Relaxed structures: MoPd2Au2

In MoPd2Au2, every Pd atom was replaced by Co, Cu or Pt. Each began in the structure of MoPd2Au2, and the atoms and the lattice relaxed within its symmetry.

MoCo2Au2 (P-3m1), spin-polarized, unstable to distortion according to a learned potential, relaxed in PBEsol (our DFT code):
{"group": "P-3m1", "cell": {"a": 2.73, "c": 11.016}, "sites": [["Au", "2d", "1/3", "2/3", 0.6173], ["Co", "2d", "1/3", "2/3", 0.1814], ["Mo", "1a", 0, 0, 0]]}

MoCo2Au2 (P-3m1), spin-polarized, unstable to distortion according to a learned potential, relaxed in rev-vdW-DF2 (VASP):
{"group": "P-3m1", "cell": {"a": 2.755, "c": 11.092}, "sites": [["Au", "2d", "1/3", "2/3", 0.618], ["Co", "2d", "1/3", "2/3", 0.1804], ["Mo", "1a", 0, 0, 0]]}

MoCo2Au2 (P-3m1), spin-polarized, unstable to distortion according to a learned potential, relaxed in OFR2 (VASP):
{"group": "P-3m1", "cell": {"a": 2.736, "c": 11.14}, "sites": [["Au", "2d", "1/3", "2/3", 0.6178], ["Co", "2d", "1/3", "2/3", 0.1821], ["Mo", "1a", 0, 0, 0]]}

MoCo2Au2 (P-3m1), spin-polarized, unstable to distortion according to a learned potential, relaxed in HSE06 (our DFT code):
{"group": "P-3m1", "cell": {"a": 2.776, "c": 11.488}, "sites": [["Au", "2d", "1/3", "2/3", 0.6147], ["Co", "2d", "1/3", "2/3", 0.189], ["Mo", "1a", 0, 0, 0]]}

MoCu2Au2 (P-3m1), relaxed in PBEsol (our DFT code):
{"group": "P-3m1", "cell": {"a": 2.746, "c": 11.281}, "sites": [["Au", "2d", "1/3", "2/3", 0.6152], ["Cu", "2d", "1/3", "2/3", 0.1906], ["Mo", "1a", 0, 0, 0]]}

MoCu2Au2 (P-3m1), relaxed in rev-vdW-DF2 (VASP):
{"group": "P-3m1", "cell": {"a": 2.771, "c": 11.393}, "sites": [["Au", "2d", "1/3", "2/3", 0.6154], ["Cu", "2d", "1/3", "2/3", 0.1902], ["Mo", "1a", 0, 0, 0]]}

MoCu2Au2 (P-3m1), relaxed in OFR2 (VASP):
{"group": "P-3m1", "cell": {"a": 2.75, "c": 11.338}, "sites": [["Au", "2d", "1/3", "2/3", 0.6165], ["Cu", "2d", "1/3", "2/3", 0.19], ["Mo", "1a", 0, 0, 0]]}

MoCu2Au2 (P-3m1), relaxed in HSE06 (our DFT code):
{"group": "P-3m1", "cell": {"a": 2.764, "c": 11.483}, "sites": [["Au", "2d", "1/3", "2/3", 0.6142], ["Cu", "2d", "1/3", "2/3", 0.1917], ["Mo", "1a", 0, 0, 0]]}

MoPt2Au2 (P-3m1), relaxed in PBEsol (our DFT code):
{"group": "P-3m1", "cell": {"a": 2.796, "c": 11.705}, "sites": [["Au", "2d", "1/3", "2/3", 0.6068], ["Mo", "1a", 0, 0, 0], ["Pt", "2d", "1/3", "2/3", 0.1859]]}

MoPt2Au2 (P-3m1), relaxed in rev-vdW-DF2 (VASP):
{"group": "P-3m1", "cell": {"a": 2.819, "c": 11.81}, "sites": [["Au", "2d", "1/3", "2/3", 0.6071], ["Mo", "1a", 0, 0, 0], ["Pt", "2d", "1/3", "2/3", 0.1853]]}

MoPt2Au2 (P-3m1), relaxed in OFR2 (VASP):
{"group": "P-3m1", "cell": {"a": 2.799, "c": 11.777}, "sites": [["Au", "2d", "1/3", "2/3", 0.6073], ["Mo", "1a", 0, 0, 0], ["Pt", "2d", "1/3", "2/3", 0.1853]]}

MoPt2Au2 (P-3m1), relaxed in HSE06 (our DFT code):
{"group": "P-3m1", "cell": {"a": 2.797, "c": 11.865}, "sites": [["Au", "2d", "1/3", "2/3", 0.6075], ["Mo", "1a", 0, 0, 0], ["Pt", "2d", "1/3", "2/3", 0.1846]]}

MoCu2Au2 (P-3m1), held on the lattice of MoPd2Au2, relaxed in r2SCAN (our DFT code):
{"group": "P-3m1", "cell": {"a": 2.806, "c": 11.808}, "sites": [["Au", "2d", "1/3", "2/3", 0.6241], ["Cu", "2d", "1/3", "2/3", 0.1853], ["Mo", "1a", 0, 0, 0]]}

MoCu2Au2 (P-3m1), held on the lattice of MoPd2Au2, relaxed in PBEsol (our DFT code):
{"group": "P-3m1", "cell": {"a": 2.789, "c": 11.637}, "sites": [["Au", "2d", "1/3", "2/3", 0.6193], ["Cu", "2d", "1/3", "2/3", 0.1876], ["Mo", "1a", 0, 0, 0]]}

MoCu2Au2 (P-3m1), held on the lattice of MoPd2Au2, relaxed in rev-vdW-DF2 (VASP):
{"group": "P-3m1", "cell": {"a": 2.812, "c": 11.742}, "sites": [["Au", "2d", "1/3", "2/3", 0.6193], ["Cu", "2d", "1/3", "2/3", 0.1871], ["Mo", "1a", 0, 0, 0]]}

MoCu2Au2 (P-3m1), held on the lattice of MoPd2Au2, relaxed in OFR2 (VASP):
{"group": "P-3m1", "cell": {"a": 2.792, "c": 11.706}, "sites": [["Au", "2d", "1/3", "2/3", 0.6222], ["Cu", "2d", "1/3", "2/3", 0.1862], ["Mo", "1a", 0, 0, 0]]}

MoCu2Au2 (P-3m1), held on the lattice of MoPd2Au2, relaxed in HSE06 (our DFT code):
{"group": "P-3m1", "cell": {"a": 2.807, "c": 11.734}, "sites": [["Au", "2d", "1/3", "2/3", 0.6169], ["Cu", "2d", "1/3", "2/3", 0.1897], ["Mo", "1a", 0, 0, 0]]}
